Relaxed structures: Sc4NS

Films of Sc4NS with (010) faces were cut to different thicknesses. Each has the bulk's composition, and bare surfaces. Indices refer to the conventional cell of the ordered crystal (C2/m). On the hexagonal axes of the simpler crystal in which N and S aren't told apart, (010) is of the type {11-20}. The in-plane lattice was held at the bulk's, and all atoms relaxed.

The (010) surface of Sc4NS (C2/m), 5.0 Å film, relaxed in r2SCAN:
18
Lattice="6.0488 0.011 0 -1.8975 10.8039 0 0 0 16.3496" pbc="T T F"
S 3.024 0.006 6.18
Sc 3.438 4.38 6.276
Sc 0.714 6.435 6.276
Sc 5.121 1.308 6.707
N -0.949 5.402 6.686
Sc -0.969 9.507 6.707
N 0 0 8.175
Sc 1.955 1.278 8.175
Sc -0.123 4.093 8.175
S 2.076 5.407 8.175
Sc 4.274 6.721 8.175
Sc 2.197 9.537 8.175
Sc 5.121 1.308 9.643
Sc -0.969 9.507 9.643
N -0.949 5.402 9.664
Sc 3.438 4.38 10.073
Sc 0.714 6.435 10.073
S 3.024 0.006 10.169

The (010) surface of Sc4NS (C2/m), 5.0 Å film, relaxed in PBEsol:
18
Lattice="5.9854 -0.0005 0 -1.898 10.6805 0 0 0 16.3496" pbc="T T F"
S 2.993 0 6.215
Sc 3.386 4.267 6.354
Sc 0.702 6.413 6.354
Sc 5.1 1.267 6.698
N -0.949 5.34 6.674
Sc -1.012 9.413 6.698
N 0 0 8.175
Sc 1.942 1.277 8.175
Sc -0.124 4.052 8.175
S 2.044 5.34 8.175
Sc 4.212 6.628 8.175
Sc 2.146 9.403 8.175
Sc 5.1 1.267 9.652
N -0.949 5.34 9.676
Sc -1.012 9.413 9.652
Sc 3.386 4.267 9.996
Sc 0.702 6.413 9.996
S 2.993 0 10.134

The (010) surface of Sc4NS (C2/m), 6.7 Å film, relaxed in r2SCAN:
24
Lattice="6.0488 0.011 0 -1.8975 10.8039 0 0 0 18.0244" pbc="T T F"
S 3.024 0.006 6.124
Sc 3.471 4.333 6.384
Sc 0.68 6.482 6.384
Sc 5.109 1.327 6.7
Sc -0.958 9.488 6.7
N -0.949 5.402 6.795
Sc 1.944 1.355 8.045
Sc 2.207 9.46 8.045
N 0 0 8.051
S 2.076 5.407 8.146
Sc -0.102 4.127 8.298
Sc 4.253 6.688 8.298
Sc 5.202 1.286 9.727
Sc -1.05 9.529 9.727
S 3.024 0.006 9.878
Sc 3.156 4.058 9.979
N -0.949 5.402 9.973
Sc 0.995 6.757 9.979
N 0 0 11.23
Sc -0.009 4.086 11.324
Sc 4.16 6.729 11.324
Sc 1.629 1.08 11.641
Sc 2.523 9.735 11.641
S 2.076 5.407 11.9

The (010) surface of Sc4NS (C2/m), 6.7 Å film, relaxed in PBEsol:
24
Lattice="5.9854 -0.0005 0 -1.898 10.6805 0 0 0 18.0244" pbc="T T F"
S 2.993 0 6.137
Sc 3.424 4.241 6.441
Sc 0.664 6.439 6.441
Sc 5.086 1.273 6.683
Sc -0.998 9.407 6.683
N -0.949 5.34 6.796
N 0 0 8.082
Sc 1.925 1.325 8.058
Sc 2.163 9.355 8.058
S 2.044 5.34 8.154
Sc -0.109 4.082 8.316
Sc 4.196 6.598 8.316
Sc 5.145 1.258 9.708
Sc -1.058 9.422 9.708
S 2.993 0 9.871
N -0.949 5.34 9.942
Sc 3.112 4.015 9.966
Sc 0.976 6.665 9.966
N 0 0 11.228
Sc -0.049 4.066 11.341
Sc 4.137 6.614 11.341
Sc 1.613 1.099 11.583
Sc 2.475 9.581 11.583
S 2.044 5.34 11.887

The (010) surface of Sc4NS (C2/m), 8.4 Å film, relaxed in r2SCAN:
30
Lattice="6.0488 0.011 0 -1.8975 10.8039 0 0 0 19.6992" pbc="T T F"
S 3.024 0.006 6.202
Sc 3.498 4.329 6.293
Sc 0.653 6.486 6.293
N -0.949 5.402 6.717
Sc 5.089 1.342 6.804
Sc -0.938 9.473 6.804
N 0 0 8.146
Sc 1.879 1.376 8.097
S 2.076 5.407 8.053
Sc 2.272 9.439 8.097
Sc -0.096 4.123 8.249
Sc 4.247 6.692 8.249
S 3.024 0.006 9.85
Sc 5.222 1.264 9.85
Sc 3.233 4.057 9.85
N -0.949 5.402 9.85
Sc 0.918 6.758 9.85
Sc -1.071 9.551 9.85
Sc -0.096 4.123 11.45
Sc 4.247 6.692 11.45
N 0 0 11.553
Sc 1.879 1.376 11.603
S 2.076 5.407 11.646
Sc 2.272 9.439 11.603
Sc 5.089 1.342 12.895
Sc -0.938 9.473 12.895
N -0.949 5.402 12.982
Sc 3.498 4.329 13.406
Sc 0.653 6.486 13.406
S 3.024 0.006 13.497

The (010) surface of Sc4NS (C2/m), 8.4 Å film, relaxed in PBEsol:
30
Lattice="5.9854 -0.0005 0 -1.898 10.6805 0 0 0 19.6992" pbc="T T F"
S 2.993 0 6.214
Sc 3.452 4.222 6.377
Sc 0.635 6.458 6.377
N -0.949 5.34 6.737
Sc 5.078 1.276 6.783
Sc -0.99 9.404 6.783
Sc 1.869 1.341 8.108
S 2.044 5.34 8.069
Sc 2.218 9.339 8.108
N 0 0 8.192
Sc -0.097 4.078 8.271
Sc 4.185 6.602 8.271
S 2.993 0 9.85
Sc 5.16 1.237 9.85
Sc 3.18 4.007 9.85
N -0.949 5.34 9.85
Sc 0.907 6.673 9.85
Sc -1.072 9.443 9.85
Sc -0.097 4.078 11.428
Sc 4.185 6.602 11.428
N 0 0 11.507
Sc 1.869 1.341 11.591
S 2.044 5.34 11.63
Sc 2.218 9.339 11.591
Sc 5.078 1.276 12.916
Sc -0.99 9.404 12.916
N -0.949 5.34 12.962
Sc 3.452 4.222 13.322
Sc 0.635 6.458 13.322
S 2.993 0 13.485

The (010) surface of Sc4NS (C2/m), 10.0 Å film, relaxed in r2SCAN:
36
Lattice="6.0488 0.011 0 -1.8975 10.8039 0 0 0 21.374" pbc="T T F"
S 3.024 0.006 6.193
Sc 3.5 4.327 6.277
Sc 0.651 6.488 6.277
N -0.949 5.402 6.716
Sc 5.079 1.357 6.793
Sc -0.928 9.458 6.793
S 2.076 5.407 8.044
N 0 0 8.125
Sc 1.858 1.383 8.077
Sc 2.293 9.432 8.077
Sc -0.101 4.12 8.241
Sc 4.252 6.695 8.241
S 3.024 0.006 9.805
Sc 3.258 4.064 9.837
Sc 0.893 6.751 9.837
Sc 5.212 1.259 9.858
N -0.949 5.402 9.866
Sc -1.061 9.556 9.858
N 0 0 11.508
Sc 1.842 1.349 11.537
Sc -0.112 4.154 11.516
Sc 4.264 6.66 11.516
Sc 2.309 9.466 11.537
S 2.076 5.407 11.569
Sc 5.201 1.293 13.133
Sc -1.05 9.522 13.133
N -0.949 5.402 13.249
S 3.024 0.006 13.33
Sc 3.242 4.03 13.297
Sc 0.91 6.785 13.297
Sc 0.021 4.056 14.581
Sc 4.131 6.759 14.581
N 0 0 14.658
Sc 1.6 1.086 15.097
Sc 2.551 9.729 15.097
S 2.076 5.407 15.181

The (010) surface of Sc4NS (C2/m), 10.0 Å film, relaxed in PBEsol:
36
Lattice="5.9854 -0.0005 0 -1.898 10.6805 0 0 0 21.374" pbc="T T F"
S 2.993 0 6.18
Sc 3.453 4.219 6.404
Sc 0.635 6.461 6.404
Sc 5.084 1.275 6.741
Sc -0.997 9.405 6.741
N -0.949 5.34 6.778
Sc 1.86 1.347 8.066
S 2.044 5.34 8.092
Sc 2.227 9.333 8.066
N 0 0 8.165
Sc -0.098 4.076 8.299
Sc 4.185 6.604 8.299
S 2.993 0 9.792
Sc 5.158 1.233 9.829
Sc -1.07 9.447 9.829
Sc 3.206 4.012 9.864
N -0.949 5.34 9.909
Sc 0.881 6.668 9.864
N 0 0 11.465
Sc 1.83 1.327 11.51
Sc -0.121 4.107 11.545
Sc 4.209 6.573 11.545
Sc 2.257 9.353 11.51
S 2.044 5.34 11.582
Sc 5.134 1.263 13.075
Sc -1.047 9.417 13.075
N -0.949 5.34 13.209
S 2.993 0 13.282
Sc 3.176 3.993 13.308
Sc 0.911 6.687 13.308
N 0 0 14.596
Sc -0.048 4.065 14.632
Sc 4.135 6.615 14.632
Sc 1.584 1.121 14.97
Sc 2.504 9.56 14.97
S 2.044 5.34 15.194
